Crystal record: Al5Mo4Co (P4/mmm)

Al5Mo4Co was modelled from Ta5Mo4Co (P4/mmm) by replacing Ta by Al.

The geometry is from r2SCAN (our DFT code, 500 eV cutoff) under symmetry constraints. Single-point runs followed with mTASK (VASP). Values from PBEsol (our DFT code) follow a separate relaxation.

Computing times, on virtual CPUs of a shared AMD EPYC server
Method | k-points | One run
r2SCAN (our DFT code) | 9×9×2 | 46 s on 1 CPU
PBEsol (our DFT code) | 9×9×2 | 25 s on 1 CPU
mTASK (VASP) | 9×9×2 | not given
r2SCAN+rVV10 (VASP) | 9×9×2 | not given
PBEsol+DMFT (w2dynamics) | 14×14×2 | not given
One run is the wall time to compute the 10-atom cell from scratch, at fixed geometry with those k-points, plus any analysis of its bands, orbitals and charges, which differs between methods. DMFT's k-points and times are for primitive cells, which can have fewer atoms, and one run covers its bands and all the iterations of its loop.

The cell's proportions changed by 49% as it relaxed. A machine-learned potential finds that this structure, once disturbed, distorts and gains at least 14 meV per atom. The properties listed below are for a state with no moment on Co. mTASK is a more strongly nonlocal form of the meta-GGA TASK, made for the gaps of low-dimensional materials. The density of states is a broadened average over interpolated bands, and can be 20% or more from the value at the Fermi level itself.

The crystal is tetragonal (P4/mmm). Its primitive cell in POSCAR format:
Al5Mo4Co
1.0
2.6986 0 0
0 2.6986 0
0 0 19.7896
Co Mo Al
1 4 5
Direct
0.5 0.5 0.5
0.5 0.5 0.1061
0.5 0.5 0.8939
0.5 0.5 0.3166
0.5 0.5 0.6834
0 0 0
0 0 0.2113
0 0 0.7887
0 0 0.4237
0 0 0.5763

Property | r2SCAN | PBEsol | mTASK
Formation energy (eV/atom) | −0.179 | −0.167 | n/a
Volume per atom (Å³) | 14.41 | 14.25 | n/a
Density of states at E_F (states/eV per atom) | 0.53 | 0.58 | 0.47
Highest phonon at Γ (cm⁻¹) | n/a | 364 | n/a

It has no band gap in r2SCAN, and the states at the Fermi level are mainly Mo d. The force field EAM disagrees on the volume per atom, giving 16.66 Å³. The machine-learned potential SevenNet-0 has no result, as it relaxes the crystal to another structure. Dynamical mean-field theory (PBEsol+DMFT in w2dynamics; U = 7.3 eV and J = 0.88 eV on Co d; U = 3.2 eV and J = 0.53 eV on Mo d) describes the paramagnet at 600 K. Such results depend on U and J. The paramagnet is a Fermi liquid. It has a mass enhancement of 1.2 and no large unscreened d moment.

At 0 K, r2SCAN finds it unstable against strain.